Relaxed structures from a DFT study of As on N's site in BN (F-43m)

They can include metastable forms and reference structures, such as a clean host or a free molecule. Learned potentials proposed many of the starting structures, and made any amorphous part.

A periodic cell (AsB64N63, charge +2), relaxed in HSE06:
128
Lattice="-7.2194 0 7.2194 0 7.2194 7.2194 -7.2194 7.2194 0" pbc="T T T"
B -3.615 1.808 1.807
B -5.409 3.601 1.807
B -1.836 3.641 1.812
B -7.204 5.39 1.813
B -3.577 5.381 1.812
B -0.151 2.007 1.96
B -5.215 7.063 1.962
N -2.715 2.711 2.714
N -4.506 4.501 2.714
N -6.304 6.273 2.753
N -8.159 8.131 2.751
B -1.828 1.819 3.638
B -3.606 3.612 3.606
B -0.006 3.641 3.645
B -9.023 5.413 3.61
B -5.399 5.388 3.639
B -1.804 5.413 3.608
B -7.217 7.218 3.643
B -3.576 7.211 3.646
B -5.411 9.025 3.644
N -4.51 2.706 4.508
N -6.317 4.503 4.519
N -2.708 4.509 4.515
N -8.122 6.315 4.517
N -4.505 6.307 4.526
N -9.933 8.119 4.518
N -6.315 8.121 4.521
N -8.129 9.932 4.525
B -3.574 1.823 5.374
B -5.396 3.644 5.374
B -1.8 3.614 5.409
B -7.219 5.417 5.424
B -3.604 5.417 5.409
B -9.02 7.217 5.424
B -5.41 7.216 5.427
B -7.221 9.026 5.426
B -3.611 9.022 5.42
B -5.414 10.825 5.42
N -6.322 2.708 6.307
N -8.121 4.513 6.315
N -4.511 4.509 6.316
N -9.924 6.316 6.315
N -6.315 6.314 6.321
N -2.71 6.311 6.313
N -11.732 8.113 6.31
N -8.123 8.121 6.32
N -4.511 8.12 6.319
N -9.927 9.925 6.317
N -6.317 9.926 6.319
N -8.125 11.726 6.313
B -5.192 2.028 6.965
B -0.126 7.09 6.975
B -7.238 3.641 7.237
B -3.567 3.651 7.174
B -9.022 5.414 7.225
B -5.418 5.423 7.226
B -1.82 5.396 7.188
B -10.797 7.197 7.238
B -7.218 7.219 7.225
B -3.614 7.219 7.22
B -9.014 9.018 7.226
B -5.414 9.022 7.223
B -1.83 9.031 7.218
B -7.218 10.821 7.22
B -3.611 10.825 7.221
B -5.405 12.605 7.218
N -8.176 2.764 8.131
N -9.926 4.51 8.121
N -6.321 4.515 8.125
N -11.673 6.26 8.132
N -8.121 6.315 8.122
N -4.512 6.316 8.12
N -9.923 8.115 8.125
N -6.316 8.12 8.121
N -2.708 8.123 8.121
N -11.767 9.889 8.139
N -8.121 9.924 8.12
N -4.511 9.925 8.121
N -9.93 11.725 8.124
N -6.313 11.728 8.12
N -8.123 13.531 8.126
As -13.581 8.074 8.186
B -5.441 3.637 9.047
B -7.227 5.422 9.032
B -3.616 5.42 9.025
B -9.015 7.209 9.032
B -5.417 7.22 9.023
B -1.826 7.232 9.03
B -10.801 8.995 9.047
B -7.217 9.019 9.023
B -9.017 10.819 9.026
N -8.128 4.52 9.934
N -9.917 6.308 9.934
N -6.317 6.316 9.923
N -8.121 8.119 9.923
N -4.511 8.121 9.923
N -9.926 9.925 9.922
N -6.315 9.924 9.923
N -11.73 11.731 9.922
N -8.12 11.729 9.923
N -9.926 13.536 9.922
N -11.671 8.104 9.988
N -13.55 9.985 9.988
B -5.417 5.415 10.826
B -7.224 7.212 10.816
B -3.614 7.218 10.823
B -9.022 9.019 10.826
B -5.416 9.02 10.814
B -10.829 10.827 10.832
B -7.218 10.822 10.823
N -8.127 6.31 11.719
N -9.925 8.12 11.731
N -6.318 8.118 11.718
N -11.728 9.927 11.736
N -8.121 9.928 11.723
N -13.536 11.731 11.731
N -9.925 11.731 11.727
N -11.727 13.535 11.723
B -7.222 5.382 12.595
B -9.054 7.214 12.595
B -5.424 7.202 12.593
B -7.234 9.013 12.592
B -9.027 10.829 12.633
B -10.827 12.629 12.633
N -8.17 8.116 13.47
N -9.929 9.927 13.533
N -11.728 11.726 13.532
N -13.54 13.485 13.47

A periodic cell (AsB64N63), relaxed in HSE06:
128
Lattice="-7.2194 0 7.2194 0 7.2194 7.2194 -7.2194 7.2194 0" pbc="T T T"
B -3.611 1.805 1.807
B -5.412 3.606 1.807
B -1.827 3.631 1.804
B -3.586 5.39 1.804
B -0.144 1.949 1.95
B -5.268 7.072 1.95
N -2.714 2.71 2.709
N -4.507 4.503 2.71
N -6.308 6.265 2.756
N -8.172 8.128 2.756
B -5.412 1.805 3.608
B -3.609 3.608 3.61
B -9.024 5.412 3.611
B -5.415 5.39 3.633
B -1.804 5.413 3.61
B -7.221 7.216 3.625
B -3.586 7.219 3.633
B -9.047 9.021 3.633
B -5.411 9.025 3.625
B -7.217 10.851 3.633
N -4.507 2.709 4.502
N -6.316 4.51 4.511
N -2.706 4.511 4.511
N -8.123 6.313 4.515
N -4.507 6.312 4.519
N -9.926 8.12 4.51
N -6.316 8.12 4.514
N -8.125 9.929 4.519
B -9.024 3.609 5.414
B -5.415 3.631 5.392
B -10.827 5.412 5.414
B -7.219 5.414 5.416
B -3.609 5.413 5.415
B -9.023 7.217 5.416
B -5.412 7.216 5.417
B -1.827 7.22 5.391
B -10.805 9.021 5.391
B -7.221 9.025 5.417
B -3.61 9.024 5.416
B -9.023 10.827 5.415
B -5.413 10.827 5.416
B -7.217 12.609 5.391
N -6.309 2.756 6.265
N -8.123 4.515 6.313
N -4.507 4.519 6.312
N -9.921 6.313 6.313
N -6.316 6.316 6.316
N -2.714 6.312 6.312
N -11.68 8.128 6.265
N -8.12 8.12 6.316
N -4.512 8.121 6.316
N -9.918 9.929 6.312
N -6.315 9.925 6.316
N -8.125 11.722 6.312
B -5.269 1.948 7.075
B -0.144 7.073 7.074
B -7.221 3.623 7.217
B -9.023 5.414 7.219
B -5.412 5.415 7.218
B -10.813 7.215 7.217
B -7.218 7.218 7.22
B -3.611 7.216 7.218
B -9.021 9.025 7.218
B -5.414 9.023 7.22
B -1.819 9.026 7.217
B -7.22 10.825 7.218
B -3.609 10.827 7.219
B -10.805 10.851 7.222
B -9.047 12.609 7.222
B -5.411 12.618 7.217
N -8.171 2.756 8.127
N -9.926 4.511 8.12
N -6.316 4.514 8.12
N -11.681 6.265 8.127
N -8.12 6.316 8.12
N -4.512 6.316 8.121
As -13.536 8.119 8.121
N -9.922 8.12 8.12
N -6.316 8.12 8.12
N -2.709 8.12 8.12
N -8.12 9.925 8.121
N -4.512 9.925 8.12
N -11.68 9.976 8.112
N -9.926 11.73 8.121
N -6.316 11.727 8.12
N -8.172 13.484 8.112
B -5.411 3.623 9.027
B -7.22 5.415 9.026
B -9.021 7.216 9.026
B -5.414 7.218 9.024
B -1.819 7.215 9.027
B -10.813 9.025 9.027
B -7.218 9.023 9.024
B -9.023 10.827 9.025
B -10.829 12.633 9.025
B -7.221 12.617 9.027
N -8.125 4.519 9.929
N -9.918 6.312 9.929
N -6.316 6.316 9.924
N -8.12 8.121 9.925
N -4.512 8.12 9.924
N -9.921 9.927 9.927
N -6.316 9.925 9.924
N -11.728 11.735 9.927
N -8.123 11.725 9.927
N -9.93 13.533 9.927
N -11.68 8.112 9.975
N -13.543 9.976 9.975
B -7.221 7.216 10.827
B -9.023 9.023 10.829
B -10.827 10.828 10.83
B -7.219 10.827 10.829
B -12.632 12.633 10.829
B -10.829 14.437 10.829
N -8.125 6.312 11.722
N -9.926 8.121 11.73
N -6.316 8.12 11.727
N -11.728 9.927 11.734
N -8.123 9.927 11.725
N -13.535 11.73 11.73
N -9.926 11.73 11.73
N -11.728 13.533 11.725
B -5.411 7.215 12.619
B -7.221 9.025 12.619
N -8.171 8.113 13.484
N -9.93 9.928 13.533
N -11.728 11.726 13.533
N -13.543 13.484 13.484

A periodic cell (AsB64N63, charge +1, net moment 1 μB), relaxed in HSE06:
128
Lattice="-7.2194 0 7.2194 0 7.2194 7.2194 -7.2194 7.2194 0" pbc="T T T"
B -3.612 1.806 1.807
B -5.41 3.603 1.807
B -1.831 3.636 1.808
B -3.581 5.385 1.808
B -0.149 1.983 1.958
B -5.237 7.063 1.96
N -2.714 2.709 2.712
N -4.506 4.501 2.712
N -6.305 6.269 2.754
N -8.164 8.13 2.752
B -1.827 1.81 3.635
B -3.607 3.609 3.608
B -0.002 3.637 3.639
B -9.023 5.413 3.61
B -5.407 5.387 3.636
B -1.804 5.412 3.609
B -7.218 7.216 3.632
B -3.58 7.213 3.64
B -5.41 9.025 3.635
N -4.509 2.707 4.505
N -6.317 4.506 4.514
N -2.707 4.508 4.513
N -8.122 6.314 4.515
N -4.506 6.309 4.522
N -9.929 8.119 4.513
N -6.315 8.12 4.517
N -8.126 9.93 4.522
B -3.581 1.81 5.384
B -5.407 3.635 5.384
B -1.803 3.609 5.413
B -7.218 5.415 5.419
B -3.607 5.413 5.413
B -0.001 5.384 5.382
B -9.021 7.217 5.418
B -5.41 7.215 5.421
B -1.831 7.215 5.383
B -7.22 9.024 5.421
B -3.61 9.022 5.418
B -5.413 10.825 5.417
N -6.318 2.735 6.28
N -8.122 4.514 6.313
N -4.51 4.512 6.314
N -9.921 6.313 6.314
N -6.316 6.315 6.318
N -2.712 6.311 6.312
N -11.702 8.117 6.281
N -8.121 8.12 6.317
N -4.511 8.12 6.317
N -9.923 9.925 6.314
N -6.316 9.924 6.317
N -8.124 11.722 6.312
B -5.238 1.981 7.014
B -0.141 7.073 7.016
B -7.23 3.632 7.225
B -3.584 3.632 7.203
B -9.022 5.413 7.222
B -5.414 5.418 7.22
B -1.823 5.392 7.206
B -10.805 7.205 7.225
B -7.218 7.218 7.222
B -3.612 7.216 7.218
B -9.018 9.021 7.221
B -5.413 9.022 7.221
B -1.824 9.028 7.217
B -7.219 10.822 7.218
B -3.609 10.825 7.22
B -5.407 12.61 7.217
N -8.173 2.76 8.129
N -9.925 4.51 8.12
N -6.318 4.514 8.122
N -11.676 6.261 8.129
N -8.12 6.315 8.121
N -4.512 6.315 8.119
N -9.922 8.117 8.122
N -6.316 8.119 8.12
N -2.708 8.121 8.12
N -11.716 9.939 8.124
N -8.12 9.923 8.12
N -4.511 9.924 8.12
N -9.928 11.726 8.122
N -6.314 11.726 8.12
N -8.147 13.507 8.116
As -13.554 8.099 8.157
B -5.424 3.631 9.037
B -7.224 5.418 9.029
B -3.612 5.417 9.024
B -9.018 7.212 9.029
B -5.415 7.218 9.022
B -1.821 7.223 9.028
B -10.805 9.011 9.037
B -7.217 9.02 9.023
B -9.019 10.822 9.024
B -7.212 12.613 9.029
N -8.126 4.519 9.931
N -9.917 6.309 9.931
N -6.316 6.315 9.923
N -8.12 8.119 9.923
N -4.511 8.12 9.923
N -9.922 9.926 9.924
N -6.315 9.923 9.923
N -11.728 11.733 9.924
N -8.121 11.727 9.924
N -9.927 13.534 9.924
N -11.674 8.108 9.982
N -13.545 9.981 9.982
B -5.415 5.413 10.826
B -7.222 7.213 10.821
B -3.611 7.218 10.825
B -9.022 9.02 10.826
B -5.413 9.022 10.82
B -10.828 10.827 10.831
B -7.218 10.825 10.825
N -8.125 6.31 11.72
N -9.924 8.12 11.731
N -6.317 8.118 11.721
N -11.727 9.927 11.736
N -8.122 9.927 11.722
N -13.534 11.73 11.73
N -9.925 11.73 11.728
N -11.727 13.532 11.722
B -5.416 7.206 12.602
B -7.228 9.019 12.602
B -9.025 10.828 12.632
B -10.826 12.63 12.632
N -8.169 8.114 13.477
N -9.929 9.927 13.532
N -11.727 11.725 13.532
N -13.54 13.484 13.477

A periodic cell (AsB64N63, charge +4), relaxed in HSE06:
128
Lattice="-7.2194 0 7.2194 0 7.2194 7.2194 -7.2194 7.2194 0" pbc="T T T"
B -1.851 3.657 1.818
B -3.563 5.365 1.819
B -0.222 2.035 1.943
B -5.198 6.991 1.945
N -2.717 2.712 2.712
N -4.503 4.495 2.715
N -6.303 6.275 2.736
N -8.145 8.128 2.72
B -1.838 1.838 3.641
B -3.604 3.612 3.609
B -0.029 3.644 3.642
B -9.022 5.413 3.612
B -5.385 5.377 3.642
B -1.808 5.41 3.607
B -7.211 7.217 3.641
B -3.576 7.186 3.64
B -5.415 9.019 3.641
N -4.51 2.708 4.511
N -6.314 4.507 4.515
N -2.704 4.51 4.515
N -8.116 6.32 4.509
N -4.503 6.308 4.52
N -9.93 8.121 4.516
N -6.315 8.12 4.512
N -8.128 9.932 4.517
B -3.559 1.846 5.367
B -9.026 3.612 5.413
B -1.804 3.608 5.407
B -5.381 3.659 5.369
B -10.826 5.411 5.415
B -7.217 5.421 5.421
B -3.609 5.412 5.406
B -0.035 5.363 5.369
B -9.015 7.217 5.421
B -5.414 7.218 5.427
B -1.854 7.181 5.367
B -7.217 9.022 5.427
B -3.616 9.022 5.422
B -5.415 10.819 5.421
N -6.322 2.712 6.314
N -8.121 4.517 6.312
N -4.508 4.516 6.314
N -9.921 6.317 6.313
N -6.315 6.317 6.316
N -2.71 6.313 6.314
N -11.74 8.111 6.328
N -8.12 8.121 6.315
N -4.512 8.118 6.315
N -9.922 9.927 6.316
N -6.316 9.923 6.316
N -8.125 11.726 6.314
B -5.175 2.056 6.956
B -0.247 6.973 6.956
B -7.237 3.658 7.229
B -3.563 3.656 7.172
B -9.019 5.418 7.222
B -5.421 5.432 7.224
B -1.851 5.366 7.172
B -10.783 7.196 7.235
B -7.216 7.221 7.224
B -3.626 7.225 7.224
B -9.004 9.014 7.225
B -5.416 9.018 7.224
B -1.851 9.044 7.23
B -7.212 10.808 7.223
B -3.614 10.823 7.223
B -5.393 12.583 7.233
N -8.189 2.776 8.127
N -9.925 4.511 8.121
N -6.321 4.519 8.122
N -11.661 6.243 8.13
N -8.12 6.317 8.122
N -4.514 6.319 8.118
N -9.92 8.116 8.121
N -6.316 8.12 8.121
N -2.712 8.125 8.121
N -11.745 9.912 8.132
N -8.118 9.923 8.12
N -4.512 9.923 8.122
N -9.926 11.73 8.127
N -6.312 11.721 8.121
N -8.107 13.548 8.132
As -13.531 8.117 8.187
B -5.429 3.654 9.033
B -7.223 5.432 9.028
B -3.621 5.427 9.026
B -9.006 7.214 9.028
B -5.419 7.224 9.023
B -1.847 7.233 9.032
B -10.786 9.004 9.036
B -7.213 9.017 9.023
B -3.626 9.026 9.027
B -9.011 10.815 9.027
B -5.409 10.81 9.028
B -7.199 12.587 9.036
N -8.127 4.522 9.932
N -9.913 6.308 9.932
N -6.318 6.319 9.928
N -8.118 8.118 9.928
N -4.514 8.123 9.928
N -9.923 9.923 9.923
N -6.314 9.922 9.927
N -13.545 9.956 9.943
N -11.732 11.734 9.923
N -8.119 11.727 9.923
N -9.928 13.537 9.924
N -11.698 8.109 9.95
B -5.417 5.423 10.824
B -7.217 7.221 10.814
B -3.617 7.221 10.824
B -9.015 9.019 10.825
B -5.417 9.02 10.814
B -10.83 10.826 10.831
B -7.215 10.819 10.825
N -8.123 6.313 11.732
N -9.922 8.119 11.734
N -6.316 8.12 11.73
N -11.734 9.921 11.73
N -8.119 9.924 11.729
N -13.537 11.734 11.734
N -9.927 11.731 11.725
N -11.733 13.538 11.73
B -5.417 7.218 12.595
B -7.217 9.023 12.593
N -8.119 8.129 13.541
N -9.931 9.926 13.531
N -11.732 11.723 13.531
N -13.529 13.536 13.542

A periodic cell (AsB64N63, charge +2, net moment 2 μB), relaxed in HSE06:
128
Lattice="-7.2194 0 7.2194 0 7.2194 7.2194 -7.2194 7.2194 0" pbc="T T T"
B -1.84 3.645 1.812
B -3.573 5.376 1.812
B -0.188 1.997 1.946
B -5.226 7.024 1.946
N -2.716 2.712 2.713
N -4.505 4.5 2.713
N -6.306 6.271 2.742
N -8.161 8.129 2.74
B -1.833 1.818 3.637
B -3.608 3.609 3.611
B -0.012 3.639 3.637
B -5.401 5.382 3.638
B -1.805 5.412 3.61
B -7.217 7.218 3.632
B -3.58 7.203 3.637
B -5.414 9.023 3.631
N -4.509 2.708 4.508
N -6.317 4.508 4.513
N -2.706 4.511 4.513
N -8.12 6.316 4.51
N -4.506 6.31 4.517
N -9.928 8.119 4.513
N -6.315 8.121 4.512
N -8.126 9.931 4.518
B -3.576 1.819 5.383
B -5.4 3.642 5.382
B -1.805 3.608 5.412
B -7.219 5.419 5.417
B -3.609 5.412 5.411
B -0.013 5.38 5.383
B -9.018 7.218 5.418
B -5.412 7.217 5.421
B -1.836 7.202 5.383
B -7.22 9.024 5.421
B -3.613 9.023 5.417
B -5.414 10.823 5.417
N -6.315 2.736 6.288
N -8.121 4.516 6.312
N -4.508 4.516 6.314
N -9.921 6.315 6.313
N -6.315 6.317 6.315
N -2.711 6.311 6.313
N -11.704 8.121 6.291
N -8.12 8.121 6.315
N -4.511 8.12 6.315
N -9.921 9.928 6.314
N -6.317 9.925 6.315
N -8.125 11.724 6.312
B -5.223 1.999 7.02
B -0.191 7.022 7.021
B -7.23 3.642 7.224
B -3.577 3.641 7.199
B -9.021 5.416 7.219
B -5.415 5.425 7.22
B -1.835 5.38 7.199
B -10.796 7.206 7.224
B -7.217 7.22 7.222
B -3.619 7.219 7.219
B -9.013 9.021 7.22
B -5.416 9.021 7.221
B -1.836 9.034 7.225
B -7.218 10.816 7.22
B -3.611 10.825 7.22
B -5.402 12.599 7.224
N -8.181 2.768 8.128
N -9.925 4.511 8.12
N -6.318 4.517 8.121
N -11.67 6.254 8.128
N -8.121 6.316 8.12
N -4.512 6.317 8.121
N -9.921 8.118 8.121
N -6.316 8.12 8.121
N -2.714 8.123 8.12
N -8.12 9.923 8.121
N -4.512 9.924 8.119
N -11.704 9.953 8.122
N -9.926 11.73 8.126
N -6.313 11.722 8.12
N -8.147 13.507 8.123
As -13.536 8.12 8.155
B -5.421 3.64 9.032
B -7.222 5.424 9.027
B -3.615 5.42 9.027
B -9.014 7.214 9.027
B -5.417 7.221 9.024
B -1.834 7.226 9.029
B -10.798 9.016 9.031
B -7.216 9.019 9.024
B -3.619 9.028 9.028
B -9.017 10.821 9.027
B -5.409 10.817 9.028
B -7.21 12.6 9.031
N -8.126 4.521 9.931
N -9.916 6.31 9.931
N -6.317 6.317 9.927
N -8.12 8.119 9.927
N -4.512 8.121 9.925
N -9.922 9.924 9.925
N -6.315 9.923 9.926
N -11.731 11.734 9.925
N -8.12 11.727 9.925
N -9.928 13.537 9.925
N -11.69 8.11 9.959
N -13.546 9.969 9.961
B -5.414 5.418 10.827
B -7.219 7.218 10.821
B -3.614 7.219 10.826
B -9.019 9.023 10.827
B -5.413 9.023 10.82
B -10.828 10.828 10.83
B -7.217 10.822 10.826
B -9.025 12.631 10.83
N -8.124 6.313 11.727
N -9.922 8.12 11.732
N -6.316 8.12 11.728
N -11.732 9.924 11.73
N -8.12 9.925 11.729
N -13.536 11.733 11.732
N -9.926 11.73 11.729
N -11.731 13.535 11.729
B -5.413 7.216 12.605
B -7.219 9.025 12.605
B -9.026 10.829 12.634
B -10.826 12.63 12.634
N -8.147 8.12 13.51
N -9.931 9.924 13.533
N -11.731 11.724 13.533
N -13.537 13.505 13.508

A periodic cell (AsB64N63, charge +3, net moment 3 μB), relaxed in HSE06:
128
Lattice="-7.2194 0 7.2194 0 7.2194 7.2194 -7.2194 7.2194 0" pbc="T T T"
B -1.842 3.647 1.824
B -3.572 5.376 1.824
B -0.211 2.016 2.017
B -5.203 7.006 2.017
N -2.713 2.711 2.711
N -4.507 4.505 2.711
N -6.313 6.288 2.735
N -8.149 8.124 2.734
B -1.843 1.829 3.648
B -3.608 3.61 3.612
B -0.023 3.647 3.648
B -9.025 5.412 3.613
B -5.391 5.375 3.648
B -1.806 5.412 3.611
B -7.218 7.219 3.647
B -3.571 7.193 3.647
B -5.415 9.023 3.647
N -4.508 2.71 4.505
N -6.318 4.512 4.511
N -2.707 4.512 4.511
N -8.12 6.317 4.513
N -4.507 6.311 4.518
N -9.926 8.119 4.511
N -6.316 8.121 4.518
N -8.127 9.931 4.517
B -3.573 1.826 5.378
B -9.025 3.61 5.415
B -5.394 3.645 5.378
B -1.808 3.611 5.413
B -10.828 5.412 5.415
B -7.219 5.419 5.422
B -3.607 5.41 5.413
B -0.02 5.377 5.378
B -9.018 7.218 5.422
B -5.413 7.218 5.429
B -1.84 7.197 5.378
B -7.22 9.024 5.429
B -3.615 9.023 5.421
B -5.415 10.823 5.421
N -6.312 2.735 6.288
N -8.12 4.513 6.318
N -4.508 4.517 6.312
N -9.925 6.317 6.318
N -6.316 6.317 6.317
N -2.713 6.311 6.311
N -11.702 8.125 6.288
N -8.121 8.122 6.317
N -4.512 8.12 6.317
N -9.92 9.929 6.312
N -6.317 9.925 6.317
N -8.127 11.725 6.311
B -5.21 2.009 7.017
B -0.204 7.013 7.017
B -7.219 3.644 7.221
B -3.572 3.646 7.194
B -9.019 5.419 7.221
B -5.414 5.427 7.22
B -1.842 5.376 7.195
B -10.793 7.218 7.221
B -7.217 7.221 7.224
B -3.622 7.218 7.22
B -9.011 9.024 7.22
B -5.417 9.02 7.223
B -1.84 9.024 7.22
B -7.22 10.816 7.219
B -3.614 10.823 7.222
B -5.415 12.597 7.221
N -8.148 2.733 8.127
N -9.926 4.511 8.123
N -6.317 4.516 8.121
N -11.705 6.289 8.127
N -8.121 6.316 8.122
N -4.512 6.317 8.12
As -13.536 8.121 8.124
N -9.922 8.121 8.121
N -6.316 8.121 8.121
N -2.712 8.121 8.121
N -8.12 9.925 8.12
N -4.513 9.925 8.122
N -11.7 9.956 8.119
N -9.927 11.73 8.126
N -6.317 11.724 8.121
N -8.153 13.505 8.119
B -5.414 3.646 9.025
B -7.219 5.427 9.026
B -3.616 5.42 9.027
B -9.011 7.218 9.026
B -5.417 7.221 9.023
B -1.842 7.218 9.025
B -10.791 9.024 9.026
B -7.217 9.02 9.023
B -3.623 9.023 9.026
B -9.017 10.822 9.027
B -5.413 10.814 9.026
B -7.219 12.595 9.025
N -8.126 4.518 9.93
N -9.92 6.312 9.93
N -6.318 6.317 9.926
N -8.121 8.12 9.926
N -4.513 8.121 9.925
N -9.924 9.925 9.925
N -6.316 9.925 9.925
N -11.732 11.732 9.925
N -8.12 11.729 9.925
N -9.928 13.537 9.925
N -11.704 8.118 9.953
N -13.54 9.953 9.954
B -5.414 5.419 10.825
B -7.22 7.218 10.818
B -3.615 7.218 10.824
B -9.018 9.024 10.825
B -5.414 9.024 10.817
B -10.828 10.829 10.833
B -7.219 10.822 10.824
N -8.126 6.311 11.725
N -9.927 8.122 11.73
N -6.316 8.121 11.726
N -11.733 9.924 11.733
N -8.12 9.925 11.729
N -13.535 11.73 11.73
N -9.926 11.73 11.732
N -11.732 13.537 11.729
B -5.414 7.218 12.599
B -7.22 9.024 12.599
N -8.15 8.117 13.508
N -9.928 9.925 13.538
N -11.733 11.729 13.538
N -13.54 13.506 13.507

A periodic cell (AsB64N63, charge +3, net moment 1 μB), relaxed in DD-RSH-CAM:
128
Lattice="-7.2194 0 7.2194 0 7.2194 7.2194 -7.2194 7.2194 0" pbc="T T T"
B -1.838 0.02 1.816
B -3.621 1.81 1.81
B -1.844 3.65 1.815
B -3.57 5.373 1.815
B -0.194 2.024 1.958
B -5.201 7.017 1.959
N -2.717 2.713 2.715
N -4.505 4.5 2.715
N -6.303 6.274 2.747
N -8.159 8.133 2.744
B -1.835 1.827 3.642
B -3.606 3.612 3.607
B -0.017 3.644 3.645
B -9.023 5.414 3.611
B -5.393 5.381 3.643
B -1.806 5.412 3.608
B -7.216 7.219 3.645
B -3.576 7.199 3.644
B -5.415 9.023 3.646
N -4.51 2.709 4.51
N -6.316 4.505 4.518
N -2.708 4.511 4.515
N -8.121 6.317 4.514
N -4.504 6.308 4.523
N -9.933 8.12 4.518
N -6.317 8.121 4.518
N -8.129 9.933 4.522
B -3.568 1.832 5.37
B -1.803 3.611 5.406
B -5.389 3.651 5.371
B -7.219 5.42 5.423
B -3.607 5.415 5.407
B -0.018 5.374 5.372
B -9.018 7.219 5.424
B -5.412 7.217 5.428
B -1.844 7.198 5.372
B -7.221 9.025 5.428
B -3.615 9.023 5.422
B -5.415 10.822 5.422
N -6.323 2.711 6.309
N -8.121 4.516 6.314
N -4.509 4.513 6.315
N -9.923 6.316 6.314
N -6.316 6.316 6.319
N -2.709 6.312 6.314
N -11.732 8.113 6.313
N -8.122 8.122 6.319
N -4.512 8.12 6.318
N -9.926 9.928 6.315
N -6.318 9.925 6.319
N -8.125 11.727 6.314
B -5.182 2.039 6.952
B -0.194 7.02 6.961
B -7.239 3.651 7.234
B -3.566 3.653 7.17
B -9.021 5.417 7.224
B -5.42 5.428 7.225
B -1.838 5.379 7.175
B -10.789 7.198 7.236
B -7.217 7.22 7.225
B -3.622 7.223 7.223
B -9.011 9.018 7.225
B -5.416 9.021 7.224
B -1.844 9.04 7.228
B -7.216 10.815 7.223
B -3.613 10.824 7.223
B -5.399 12.592 7.227
N -8.185 2.772 8.131
N -9.927 4.511 8.121
N -6.322 4.518 8.124
N -11.667 6.251 8.131
N -8.121 6.317 8.123
N -4.513 6.317 8.12
N -9.92 8.116 8.124
N -6.317 8.121 8.121
N -2.712 8.125 8.122
N -11.763 9.895 8.139
N -8.121 9.923 8.12
N -4.512 9.925 8.123
N -9.928 11.729 8.126
N -6.313 11.724 8.122
N -8.104 13.552 8.132
As -13.557 8.1 8.193
B -5.44 3.646 9.043
B -7.227 5.427 9.031
B -3.62 5.424 9.027
B -9.012 7.211 9.032
B -5.419 7.223 9.023
B -10.794 8.997 9.042
B -7.215 9.019 9.024
B -9.014 10.817 9.026
B -5.408 10.815 9.03
B -7.198 12.598 9.037
N -8.129 4.522 9.934
N -9.916 6.308 9.935
N -6.318 6.318 9.925
N -8.12 8.119 9.925
N -4.513 8.123 9.925
N -9.926 9.924 9.922
N -6.315 9.924 9.926
N -11.732 11.732 9.922
N -8.12 11.729 9.922
N -9.926 13.538 9.922
N -11.685 8.107 9.971
N -13.551 9.976 9.973
B -5.418 5.42 10.825
B -7.221 7.216 10.815
B -3.617 7.221 10.824
B -9.018 9.02 10.825
B -5.415 9.022 10.814
B -10.829 10.828 10.831
B -7.216 10.821 10.824
N -8.126 6.312 11.726
N -9.923 8.121 11.734
N -6.318 8.12 11.722
N -11.732 9.926 11.733
N -8.12 9.926 11.726
N -13.536 11.734 11.734
N -9.926 11.731 11.727
N -11.731 13.536 11.727
B -5.42 7.213 12.591
B -7.224 9.019 12.592
B -9.026 10.83 12.633
B -10.827 12.63 12.633
N -8.145 8.123 13.505
N -9.93 9.927 13.533
N -11.73 11.726 13.533
N -13.535 13.508 13.503
